Crystal record: Ti3Ag2Ga (P4/mmm)

Ti3Ag2Ga was derived from Ti3Pt2Ga (P4/mmm) by replacing Pt by Ag.

We optimised the atoms and lattice with plane-wave r2SCAN, keeping the symmetry. For comparison we relaxed it with the hybrid HSE06.

Computing times, on virtual CPUs of a shared AMD EPYC server
Method | k-points | One run
r2SCAN | 13×13×3 | 42 s on 1 CPU
r2SCAN+SOC | 13×13×3 | 72 s on 1 CPU
HSE06 | 11×11×3 | 37 s on 4 CPUs
One run is the wall time to compute the 6-atom cell from scratch, at fixed geometry with those k-points, plus any analysis of its bands, orbitals and charges, which differs between methods.

The plasma energy is the unscreened one, from the bands' slopes on the Fermi surface, which was sampled on a fine grid of its own, and not on the k-mesh. It is not the plasmon's energy, which is shifted by transitions between bands. Among metals that have been measured, Drude fits to optical data mostly come within 10% of such values for simple and noble metals. They are up to about 40% lower for transition metals and their compounds, and lower still for strongly correlated ones. The mean over directions is a root mean square, and can be far from the value in any one direction: here the values in the basal plane and along c differ by a factor of up to 2.3. The resistivity is only the part that phonons cause in a perfect, ordered crystal, by the Boltzmann equation with harmonic phonons and no thermal expansion. In tests, half of 74 compounds measured 1.1 to 2 times r2SCAN's value, or 1.2 to 2.1 times PBEsol's, in part from their defects. A quarter measured more, carbides often several times as much, and a few about a third less than was computed. The mean over directions is the inverse of the mean conductivity, and is near a polycrystal's value. HSE06 tends to make a metal's bands too wide and its moments too large, so a GGA is often nearer to measurement.

{"space_group": "P4/mmm (No. 123)", "abc_angstrom": [2.834, 2.834, 12.2], "angles": [90, 90, 90], "sites": [["Ti", "1a", 0, 0, 0], ["Ti", "2g", 0, 0, 0.345], ["Ga", "1d", 0.5, 0.5, 0.5], ["Ag", "2h", 0.5, 0.5, 0.171]]}

At 0 K, r2SCAN finds no imaginary vibration in a supercell of 300 atoms.

Property | Method and value
Formation energy (eV/atom) | r2SCAN gives −0.120, HSE06 gives −0.057
Volume per atom (Å³) | r2SCAN gives 16.33, HSE06 gives 16.45
Resistivity from phonons at 300 K (mean over directions), in μΩ cm | r2SCAN gives 31.6
Drude plasma energy (mean over directions), in eV | r2SCAN gives 4.69

It has no band gap in r2SCAN, and the states at the Fermi level are mainly Ti d. It has none in HSE06 either.